Crystal record: LiY2O3H (Immm)

LiY2O3H was modelled from LiLa2O3H (Immm) by replacing La by Y.

Our DFT code relaxed the cell in PBEsol, with our DFT code's soft PAW datasets, plane waves to 420 eV, Gaussian smearing of 0.1 eV. A copy was also relaxed with the hybrid HSE06 (our DFT code), the machine-learned potential MACE-MPA-0 and r2SCAN (our DFT code).

Computing times, on virtual CPUs of a shared AMD EPYC server
Method | k-points | One run
PBEsol (our DFT code) | 10×10×10 | 29 s on 1 CPU
r2SCAN (our DFT code) | 10×10×10 | 30 s on 1 CPU
mBEEF (VASP) | 10×10×10 | not given
HSE06 (our DFT code) | 10×10×10 | 1.8 min on 12 CPUs
RPA@r2SCAN (VASP) | n/a | not given
MACE-MPA-0 | n/a | under 1 s on 1 CPU
One run is the wall time to compute the 7-atom cell from scratch, at fixed geometry with those k-points, plus any analysis of its bands, orbitals and charges, which differs between methods. The RPA's time for a cell covers about twenty starts of its program, on the primitive cell and several k-meshes, which count as one run.

data_LiY2O3H
_symmetry_space_group_name_H-M 'Immm'
_symmetry_Int_Tables_number 71
_cell_length_a 3.32
_cell_length_b 3.552
_cell_length_c 12.026
_cell_angle_alpha 90
_cell_angle_beta 90
_cell_angle_gamma 90
loop_
_atom_site_label
_atom_site_fract_x
_atom_site_fract_y
_atom_site_fract_z
H1 0.5 0 0
Li1 0 0 0
O1 0 0.5 0
O2 0 0 0.1771
Y1 0 0 0.364

Li has 2 H at 1.66 and 4 O at 1.78 to 2.13 Å; Y has 7 O at 2.25 to 2.48 Å.

At 0 K, PBEsol finds no imaginary vibration at the zone centre. The RPA's numerical error is about 5 meV per atom in a crystal with a clear gap and 15 in one without, or at times three times that, so it doesn't resolve smaller differences. In RPA@r2SCAN (VASP), at the PBEsol geometry and so with some strain energy, this crystal's formation energy from the elements is −2.860 eV/atom.

Band gap (eV): PBEsol gives 1.89, HSE06 gives 3.29, r2SCAN gives 2.51
Formation energy (eV/atom): PBEsol gives −2.678, HSE06 gives −2.705, MACE-MPA-0 gives −2.664, r2SCAN gives −2.837
Volume per atom (Å³): PBEsol gives 10.13, HSE06 gives 10.26, MACE-MPA-0 gives 10.70, r2SCAN gives 10.33
Bulk modulus (GPa): PBEsol gives 156, MACE-MPA-0 gives 136, r2SCAN gives 156
Harmonic-mean electron mass (m_e): PBEsol gives 0.499, HSE06 gives 0.526, r2SCAN gives 0.551
Harmonic-mean hole mass (m_e): PBEsol gives 0.76, HSE06 gives 0.77, r2SCAN gives 0.82

In PBEsol the gap is indirect; the valence edge is mainly O p and H s; the conduction edge is mainly Y d.